Relaxed structures from a DFT study of N on P's site in AlP (F-43m); neutral

They can include metastable forms, forms that only their symmetry keeps from distorting, and reference structures, such as a clean host or a free molecule. Many lattices were held, and may come from another functional.

A supercell with the defect (32 Al, 1 N and 31 P atoms), relaxed in r2SCAN:
64
Lattice="0 10.945 0 -10.945 0 0 0 0 10.945" pbc="T T T"
Al -5.486 0.003 0.002
Al -2.722 2.735 0.002
Al -5.503 5.442 0.006
Al -10.942 5.459 0.002
Al -8.21 8.223 0.002
Al -2.705 8.24 0.006
Al -10.743 0.202 0.201
Al -8.41 2.535 0.201
N -9.577 1.368 1.368
P -4.105 1.368 1.369
P -6.91 4.035 1.362
P -1.3 4.035 1.375
P -9.577 6.84 1.369
P -4.105 6.84 1.369
P -6.91 9.645 1.375
P -1.299 9.646 1.362
Al -8.41 0.202 2.534
Al -10.743 2.535 2.534
Al -2.722 0.003 2.734
Al -5.486 2.735 2.734
Al -2.705 5.442 2.729
Al -8.21 5.459 2.734
Al -10.942 8.223 2.734
Al -5.503 8.24 2.729
P -6.91 1.361 4.036
P -1.299 1.374 4.036
P -9.584 4.035 4.036
P -9.571 9.646 4.036
P -4.103 4.097 4.098
P -6.847 6.842 4.099
P -1.362 6.839 4.098
P -4.106 9.583 4.098
Al -5.503 0.007 5.441
Al -2.705 2.73 5.441
Al -10.938 5.442 5.441
Al -8.215 8.24 5.441
Al -10.942 0.003 5.458
Al -8.21 2.735 5.458
Al -5.473 5.472 5.471
Al -2.735 8.21 5.471
P -9.577 1.368 6.841
P -4.105 1.368 6.841
P -6.848 4.097 6.842
P -1.362 4.098 6.84
P -9.577 6.84 6.841
P -4.105 6.84 6.841
P -6.848 9.583 6.84
P -1.362 9.583 6.842
Al -8.21 0.003 8.222
Al -2.705 0.007 8.239
Al -10.942 2.735 8.222
Al -5.503 2.73 8.239
Al -8.215 5.442 8.239
Al -2.735 5.472 8.209
Al -10.938 8.24 8.239
Al -5.473 8.21 8.209
P -6.91 1.374 9.647
P -1.3 1.361 9.646
P -9.571 4.035 9.647
P -4.106 4.098 9.584
P -6.848 6.839 9.584
P -1.362 6.842 9.584
P -9.584 9.646 9.647
P -4.104 9.583 9.584

A supercell with the defect (108 Al, 1 N and 107 P atoms), relaxed in r2SCAN:
216
Lattice="0 16.4175 0 -16.4175 0 0 0 0 16.4175" pbc="T T T"
Al -10.964 0 0
Al -5.468 0.005 0.005
Al -8.213 2.731 0.005
Al -2.717 2.736 0
Al -10.995 5.422 0.007
Al -5.466 5.467 0.003
Al 0 5.454 0
Al -13.686 8.205 0.005
Al -8.221 8.197 0.005
Al -2.73 8.203 0.003
Al -16.412 10.949 0.005
Al -10.951 10.951 0.003
Al -5.46 10.957 0.005
Al -13.681 13.7 0
Al -8.215 13.687 0.003
Al -2.686 13.732 0.007
Al -16.21 0.208 0.208
Al -13.889 2.529 0.207
N -15.049 1.368 1.368
P -9.588 1.368 1.368
P -4.094 1.368 1.368
P -12.393 4.025 1.363
P -1.289 4.025 1.373
P -6.841 4.101 1.368
P -15.049 6.83 1.368
P -9.606 6.811 1.363
P -4.075 6.812 1.373
P -12.316 9.577 1.368
P -6.841 9.577 1.368
P -1.365 9.577 1.368
P -15.049 12.324 1.368
P -9.606 12.342 1.373
P -4.075 12.342 1.363
P -12.393 15.129 1.373
P -6.841 15.053 1.368
P -1.289 15.129 1.363
Al -13.889 0.208 2.528
Al -16.21 2.529 2.528
Al -8.213 0.005 2.731
Al -2.717 0 2.736
Al -10.964 2.736 2.736
Al -5.468 2.731 2.731
Al -2.686 5.422 2.729
Al -13.681 5.454 2.736
Al -8.215 5.467 2.733
Al -16.412 8.205 2.731
Al -10.951 8.203 2.733
Al -5.46 8.197 2.731
Al -13.686 10.949 2.731
Al -8.221 10.957 2.731
Al -2.73 10.951 2.733
Al -10.995 13.731 2.729
Al -5.466 13.687 2.733
Al 0 13.7 2.736
P -12.393 1.363 4.025
P -1.289 1.374 4.025
P -15.055 4.025 4.025
P -15.044 15.129 4.025
P -6.841 1.368 4.101
P -9.585 4.1 4.1
P -4.092 4.095 4.095
P -12.318 6.832 4.1
P -6.84 6.835 4.099
P -1.359 6.828 4.095
P -15.049 9.577 4.101
P -9.582 9.578 4.099
P -4.099 9.576 4.099
P -12.323 12.326 4.095
P -6.842 12.318 4.099
P -1.364 12.321 4.1
P -9.59 15.059 4.095
P -4.096 15.054 4.1
Al -10.995 0.007 5.422
Al -2.686 2.729 5.422
Al -16.41 5.422 5.422
Al -13.689 13.732 5.422
Al -5.466 0.003 5.467
Al 0 0 5.453
Al -13.681 2.736 5.454
Al -8.215 2.733 5.467
Al -10.947 5.471 5.471
Al -5.465 5.465 5.465
Al -13.684 8.203 5.467
Al -8.209 8.209 5.468
Al -2.729 8.202 5.465
Al -5.472 10.945 5.468
Al -16.414 10.951 5.467
Al -10.952 10.952 5.465
Al -8.216 13.689 5.465
Al -2.735 13.683 5.471
P -15.049 1.368 6.83
P -9.606 1.363 6.812
P -4.075 1.373 6.812
P -12.318 4.1 6.832
P -6.84 4.099 6.835
P -1.359 4.095 6.828
P -15.055 6.812 6.812
P -9.578 6.84 6.84
P -4.101 6.837 6.837
P -12.319 9.578 6.835
P -6.841 9.577 6.838
P -1.363 9.576 6.835
P -15.044 12.342 6.812
P -9.581 12.317 6.837
P -4.103 12.314 6.84
P -12.323 15.059 6.828
P -6.842 15.055 6.835
P -1.364 15.054 6.832
Al -13.686 0.005 8.205
Al -8.221 0.005 8.196
Al -2.73 0.003 8.202
Al -16.412 2.731 8.205
Al -10.951 2.733 8.202
Al -5.46 2.731 8.196
Al -13.684 5.467 8.202
Al -8.209 5.468 8.208
Al -2.729 5.465 8.201
Al -16.412 8.197 8.196
Al -10.95 8.209 8.208
Al -5.47 8.207 8.207
Al -8.211 10.947 8.207
Al -2.731 10.945 8.208
Al -13.686 10.957 8.196
Al -16.414 13.687 8.202
Al -10.952 13.689 8.201
Al -5.472 13.686 8.208
P -12.316 1.368 9.577
P -6.841 1.368 9.577
P -1.365 1.368 9.577
P -15.049 4.101 9.577
P -9.582 4.099 9.578
P -4.099 4.099 9.576
P -12.319 6.835 9.578
P -6.841 6.838 9.577
P -1.363 6.835 9.576
P -15.049 9.577 9.577
P -9.579 9.577 9.577
P -4.102 9.577 9.577
P -12.319 12.318 9.576
P -6.841 12.315 9.577
P -1.363 12.318 9.578
P -15.049 15.053 9.577
P -9.582 15.055 9.576
P -4.099 15.055 9.578
Al -16.412 0.005 10.949
Al -13.686 2.731 10.949
Al -5.472 5.468 10.945
Al -8.211 8.207 10.947
Al -2.731 8.209 10.945
Al -10.95 10.945 10.945
Al -5.47 10.947 10.947
Al -8.209 13.686 10.945
Al -10.951 0.003 10.951
Al -5.46 0.005 10.957
Al -8.221 2.731 10.957
Al -2.73 2.733 10.951
Al -16.414 5.467 10.951
Al -10.952 5.465 10.952
Al -13.686 8.197 10.957
Al -16.412 10.957 10.957
Al -13.684 13.687 10.951
Al -2.729 13.689 10.952
P -15.049 1.368 12.324
P -9.606 1.373 12.342
P -4.075 1.363 12.342
P -12.323 4.095 12.326
P -6.842 4.099 12.318
P -1.364 4.1 12.321
P -15.044 6.811 12.342
P -9.581 6.837 12.317
P -4.103 6.84 12.314
P -12.319 9.576 12.318
P -6.841 9.577 12.316
P -1.363 9.578 12.318
P -15.055 12.342 12.342
P -9.578 12.314 12.314
P -4.101 12.317 12.317
P -12.318 15.054 12.321
P -6.84 15.055 12.318
P -1.359 15.059 12.326
Al -13.681 0 13.7
Al -8.215 0.003 13.687
Al -2.686 0.007 13.731
Al -10.995 2.729 13.731
Al -5.466 2.733 13.687
Al 0 2.736 13.7
Al -13.689 5.422 13.731
Al -8.216 5.465 13.689
Al -2.735 5.471 13.683
Al -16.414 8.203 13.687
Al -10.952 8.201 13.689
Al -5.472 8.209 13.686
Al -8.209 10.945 13.686
Al -13.684 10.951 13.687
Al -2.729 10.952 13.689
Al -16.41 13.731 13.731
Al -10.947 13.683 13.683
Al -5.465 13.689 13.689
P -12.393 1.373 15.129
P -6.841 1.368 15.053
P -1.289 1.363 15.129
P -15.044 4.025 15.129
P -9.59 4.095 15.059
P -4.096 4.1 15.054
P -12.323 6.828 15.059
P -6.842 6.835 15.055
P -1.364 6.832 15.054
P -15.049 9.577 15.053
P -9.582 9.576 15.055
P -4.099 9.578 15.055
P -12.318 12.321 15.054
P -6.84 12.318 15.055
P -1.359 12.326 15.059
P -15.055 15.129 15.129
P -9.585 15.054 15.054
P -4.092 15.059 15.059

A supercell with the defect (32 Al, 1 N and 31 P atoms), relaxed in HSE06 with r2SCAN's correction to the forces for the k-mesh:
64
Lattice="0 10.9393 0 -10.9393 0 0 0 0 10.9393" pbc="T T T"
Al -5.483 0.003 0.002
Al -2.72 2.733 0.001
Al -5.5 5.439 0.006
Al -10.937 5.456 0.001
Al -8.206 8.219 0.002
Al -2.703 8.236 0.006
Al -10.736 0.204 0.203
Al -8.407 2.532 0.203
N -9.572 1.367 1.368
P -4.103 1.367 1.368
P -6.907 4.032 1.361
P -1.298 4.032 1.375
P -9.572 6.837 1.368
P -4.103 6.837 1.368
P -6.907 9.641 1.375
P -1.298 9.641 1.361
Al -8.407 0.204 2.531
Al -10.736 2.532 2.531
Al -2.72 0.003 2.732
Al -5.483 2.733 2.732
Al -2.703 5.439 2.727
Al -8.206 5.456 2.732
Al -10.937 8.219 2.732
Al -5.5 8.236 2.728
P -6.908 1.36 4.033
P -1.298 1.374 4.033
P -9.579 4.032 4.033
P -9.565 9.641 4.033
P -4.101 4.095 4.096
P -6.844 6.838 4.097
P -1.362 6.835 4.096
P -4.104 9.578 4.096
Al -5.5 0.007 5.438
Al -2.703 2.728 5.438
Al -10.932 5.439 5.438
Al -8.211 8.236 5.438
Al -10.937 0.003 5.455
Al -8.206 2.733 5.455
Al -5.47 5.469 5.468
Al -2.734 8.206 5.468
P -9.572 1.367 6.838
P -4.103 1.367 6.838
P -6.844 4.095 6.839
P -1.362 4.095 6.836
P -9.572 6.837 6.838
P -4.103 6.837 6.838
P -6.844 9.578 6.836
P -1.362 9.578 6.839
Al -8.206 0.003 8.218
Al -2.703 0.007 8.235
Al -10.937 2.733 8.218
Al -5.5 2.728 8.235
Al -8.211 5.439 8.235
Al -2.734 5.469 8.205
Al -10.932 8.236 8.235
Al -5.47 8.206 8.205
P -6.908 1.374 9.642
P -1.298 1.36 9.642
P -9.565 4.032 9.642
P -4.104 4.095 9.579
P -6.844 6.835 9.579
P -1.362 6.838 9.579
P -9.58 9.641 9.642
P -4.101 9.578 9.579

A supercell with the defect (32 Al, 1 N and 31 P atoms), relaxed in PBEsol with r2SCAN's correction to the forces for the k-mesh:
64
Lattice="0 10.9427 0 -10.9427 0 0 0 0 10.9427" pbc="T T T"
Al -5.485 0.003 0.002
Al -2.721 2.734 0.002
Al -5.503 5.44 0.007
Al -10.94 5.458 0.002
Al -8.209 8.222 0.002
Al -2.703 8.239 0.007
Al -10.736 0.206 0.205
Al -8.412 2.531 0.205
N -9.576 1.367 1.368
P -4.104 1.367 1.368
P -6.912 4.031 1.359
P -1.297 4.031 1.378
P -9.575 6.839 1.368
P -4.104 6.839 1.368
P -6.911 9.646 1.378
P -1.296 9.646 1.358
Al -8.412 0.206 2.529
Al -10.736 2.531 2.529
Al -2.721 0.003 2.733
Al -5.485 2.734 2.733
Al -2.704 5.44 2.728
Al -8.209 5.458 2.733
Al -10.94 8.222 2.733
Al -5.503 8.239 2.728
P -6.911 1.357 4.032
P -1.296 1.378 4.032
P -9.585 4.031 4.032
P -9.565 9.646 4.032
P -4.103 4.097 4.098
P -6.846 6.84 4.098
P -1.362 6.837 4.098
P -4.105 9.581 4.098
Al -5.503 0.008 5.439
Al -2.703 2.729 5.439
Al -10.935 5.44 5.439
Al -8.214 8.239 5.439
Al -10.94 0.003 5.456
Al -8.209 2.734 5.456
Al -5.472 5.471 5.47
Al -2.735 8.208 5.47
P -9.575 1.367 6.84
P -4.104 1.367 6.84
P -6.846 4.097 6.841
P -1.362 4.097 6.839
P -9.575 6.839 6.84
P -4.104 6.839 6.84
P -6.846 9.581 6.839
P -1.362 9.581 6.841
Al -8.209 0.003 8.221
Al -2.704 0.008 8.238
Al -10.94 2.734 8.221
Al -5.503 2.728 8.238
Al -8.214 5.44 8.238
Al -2.735 5.471 8.207
Al -10.935 8.239 8.238
Al -5.472 8.208 8.207
P -6.912 1.377 9.647
P -1.297 1.357 9.647
P -9.566 4.031 9.647
P -4.105 4.097 9.582
P -6.846 6.838 9.582
P -1.362 6.84 9.582
P -9.586 9.646 9.647
P -4.103 9.581 9.582
